Relaxed structures: Ag3In4Sn

In Ag3In4Sn, one Sn atom in 4 was replaced by Sb or Pb. All runs used one cell of 32 atoms, in which the atoms and the lattice relaxed.

Ag3In4Sn (P3m1), relaxed in r2SCAN:
{"group": "P3m1", "cell": {"a": 3.186, "c": 20.816}, "sites": [["Ag", "1a", 0, 0, 0.7708], ["Ag", "1a", 0, 0, 0.9806], ["Ag", "1c", "2/3", "1/3", 0.8755], ["In", "1a", 0, 0, 0.232], ["In", "1b", "1/3", "2/3", 0.0941], ["In", "1b", "1/3", "2/3", 0.6567], ["In", "1c", "2/3", "1/3", 0.3738], ["Sn", "1a", 0, 0, 0.5165]]}

Ag3In4Sn (P3m1), relaxed in PBEsol:
{"group": "P3m1", "cell": {"a": 3.157, "c": 20.485}, "sites": [["Ag", "1a", 0, 0, 0.7703], ["Ag", "1a", 0, 0, 0.981], ["Ag", "1c", "2/3", "1/3", 0.8755], ["In", "1a", 0, 0, 0.2323], ["In", "1b", "1/3", "2/3", 0.0941], ["In", "1b", "1/3", "2/3", 0.6568], ["In", "1c", "2/3", "1/3", 0.3737], ["Sn", "1a", 0, 0, 0.5163]]}

Sb substituting for Sn in Ag3In4Sn (P3m1), 1 in 4, relaxed in r2SCAN (doubtful: the cells may differ in a second way, such as a distortion that only some of them made, so their differences needn't come from the stated change):
{"group": "P3m1", "cell": {"a": 6.313, "c": 21.527}, "sites": [["Ag", "1a", 0, 0, 0.0252], ["Ag", "1a", 0, 0, 0.2258], ["Ag", "1b", "1/3", "2/3", 0.1244], ["Ag", "3d", 0.0007, 0.5004, 0.022], ["Ag", "3d", 0.0091, 0.5046, 0.2284], ["Ag", "3d", 0.3418, 0.1709, 0.1257], ["In", "1a", 0, 0, 0.7492], ["In", "1b", "1/3", "2/3", 0.6002], ["In", "1c", "2/3", "1/3", 0.3342], ["In", "1c", "2/3", "1/3", 0.9106], ["In", "3d", 0.0013, 0.5007, 0.7796], ["In", "3d", 0.1637, 0.3274, 0.3397], ["In", "3d", 0.1658, 0.3315, 0.9118], ["In", "3d", 0.3418, 0.1709, 0.6317], ["Sb", "1a", 0, 0, 0.515], ["Sn", "3d", 0.0012, 0.5006, 0.4662]]}

Sb substituting for Sn in Ag3In4Sn (P3m1), 1 in 4, relaxed in PBEsol:
{"group": "P3m1", "cell": {"a": 6.32, "c": 20.52}, "sites": [["Ag", "1a", 0, 0, 0.0198], ["Ag", "1a", 0, 0, 0.2282], ["Ag", "1b", "1/3", "2/3", 0.1223], ["Ag", "3d", 0.0085, 0.5043, 0.229], ["Ag", "3d", 0.3374, 0.1687, 0.1244], ["Ag", "3d", 0.5015, 0.0029, 0.0184], ["In", "1a", 0, 0, 0.7661], ["In", "1b", "1/3", "2/3", 0.6214], ["In", "1c", "2/3", "1/3", 0.3384], ["In", "1c", "2/3", "1/3", 0.9054], ["In", "3d", 0.0014, 0.5007, 0.7702], ["In", "3d", 0.1649, 0.3297, 0.3425], ["In", "3d", 0.1663, 0.3326, 0.9064], ["In", "3d", 0.3373, 0.1687, 0.6308], ["Sb", "1a", 0, 0, 0.5041], ["Sn", "3d", 0.0011, 0.5006, 0.4763]]}

Pb substituting for Sn in Ag3In4Sn (P3m1), 1 in 4, relaxed in r2SCAN (doubtful: the cells may differ in a second way, such as a distortion that only some of them made, so their differences needn't come from the stated change):
{"group": "P3m1", "cell": {"a": 6.394, "c": 20.92}, "sites": [["Ag", "1a", 0, 0, 0.0214], ["Ag", "1a", 0, 0, 0.2273], ["Ag", "1b", "1/3", "2/3", 0.1213], ["Ag", "3d", 0.0145, 0.5072, 0.2282], ["Ag", "3d", 0.338, 0.169, 0.1252], ["Ag", "3d", 0.5037, 0.0074, 0.0198], ["In", "1a", 0, 0, 0.7707], ["In", "1b", "1/3", "2/3", 0.6034], ["In", "1c", "2/3", "1/3", 0.3348], ["In", "1c", "2/3", "1/3", 0.9052], ["In", "3d", 0.004, 0.502, 0.7723], ["In", "3d", 0.1643, 0.3287, 0.3419], ["In", "3d", 0.167, 0.3339, 0.9087], ["In", "3d", 0.3385, 0.1693, 0.6374], ["Pb", "1a", 0, 0, 0.5048], ["Sn", "3d", 0.5007, 0.0015, 0.4703]]}

Pb substituting for Sn in Ag3In4Sn (P3m1), 1 in 4, relaxed in PBEsol:
{"group": "P3m1", "cell": {"a": 6.338, "c": 20.441}, "sites": [["Ag", "1a", 0, 0, 0.0187], ["Ag", "1a", 0, 0, 0.2289], ["Ag", "1b", "1/3", "2/3", 0.1245], ["Ag", "3d", 0.0004, 0.5002, 0.0189], ["Ag", "3d", 0.3333, 0.1667, 0.124], ["Ag", "3d", 0.5011, 0.0022, 0.2293], ["In", "1a", 0, 0, 0.7693], ["In", "1b", "1/3", "2/3", 0.6248], ["In", "1c", "2/3", "1/3", 0.3434], ["In", "1c", "2/3", "1/3", 0.906], ["In", "3d", 0.0006, 0.5003, 0.7683], ["In", "3d", 0.1668, 0.3336, 0.9062], ["In", "3d", 0.1671, 0.3341, 0.3418], ["In", "3d", 0.3345, 0.1672, 0.6284], ["Pb", "1a", 0, 0, 0.4843], ["Sn", "3d", 0, 0.5, 0.4833]]}
